HgCS2 (R3m)

The starting structure is that of GaSe (R3m), with Ga replaced by equal parts of Hg and C and Se replaced by S in one ordered arrangement.

How was it computed?
rev-vdW-DF2: plane-wave DFT (VASP), gave the structure

Computing times, on virtual CPUs of a shared server
Method | k-points | One run
rev-vdW-DF2 (VASP) | 13×13×13 | 2.6 min on 1 CPU
One run is the wall time to compute the 4-atom cell from scratch, at fixed geometry with those k-points, plus any analysis of its bands, orbitals and charges, which differs between methods.

A machine-learned potential finds that this structure, once disturbed, distorts and gains at least 466 meV per atom. The density of states is a broadened average over interpolated bands, and can be 20% or more from the value at the Fermi level itself. The formation energy's elemental references include diamond-cubic C and the S8 molecule. The Fermi velocity is from interpolated bands, which at times puts it 10 to 20% too low.

Where are the atoms?
data_HgCS2
_symmetry_space_group_name_H-M 'R3m'
_symmetry_Int_Tables_number 160
_cell_length_a 3.167
_cell_length_b 3.167
_cell_length_c 23.449
_cell_angle_alpha 90
_cell_angle_beta 90
_cell_angle_gamma 120
loop_
_atom_site_label
_atom_site_fract_x
_atom_site_fract_y
_atom_site_fract_z
C1 0 0 0.0595
S1 0 0 0.7595
S2 0 0 0.5498
Hg1 0 0 0.9651

What is known of its stability?
In rev-vdW-DF2 it is unstable against its elements.

What does the calculation predict?
Property | rev-vdW-DF2
Formation energy (eV/atom) | 0.899
Volume per atom (Å³) | 16.98
Density of states at E_F (states/eV per atom) | 0.51
Mean Fermi velocity (10⁵ m/s) | 4.3

It has no band gap in rev-vdW-DF2, and the states at the Fermi level are mainly S p.